HfSiCSn (R3m)

This crystal was modelled from GeSiCSn (R3m; itself made from SiC by substitution) by replacing Ge by Hf.

rev-vdW-DF2: plane-wave DFT (VASP), gave the structure

Computing times, on virtual CPUs of a shared server
Method | k-points | One run
rev-vdW-DF2 (VASP) | 13×13×13 | 4.6 min on 8 CPUs
r2SCAN+rVV10 (VASP) | 13×13×13 | 12 min on 6 CPUs
One run is the wall time to compute the 8-atom cell from scratch, at fixed geometry with those k-points, plus any analysis of its bands, orbitals and charges, which differs between methods.

A machine-learned potential finds that this structure, once disturbed, distorts and gains at least 151 meV per atom. The density of states is a broadened average over interpolated bands, and can be 20% or more from the value at the Fermi level itself. The formation energy's elemental references include diamond-cubic C.

{"space_group": "R3m (No. 160, hexagonal axes)", "abc_angstrom": [3.214, 3.214, 47.505], "angles": [90, 90, 120], "sites": [["C", "3a", 0, 0, 0.0223], ["C", "3a", 0, 0, 0.7409], ["Si", "3a", 0, 0, 0.0608], ["Si", "3a", 0, 0, 0.7802], ["Hf", "3a", 0, 0, 0.4899], ["Hf", "3a", 0, 0, 0.271], ["Sn", "3a", 0, 0, 0.5514], ["Sn", "3a", 0, 0, 0.3334]]}

In rev-vdW-DF2 it is unstable against its elements.

Method | Formation energy (eV/atom) | Volume per atom (Å³) | Density of states at E_F (states/eV per atom)
rev-vdW-DF2 | 0.251 | 17.71 | 0.55

It has no band gap in rev-vdW-DF2.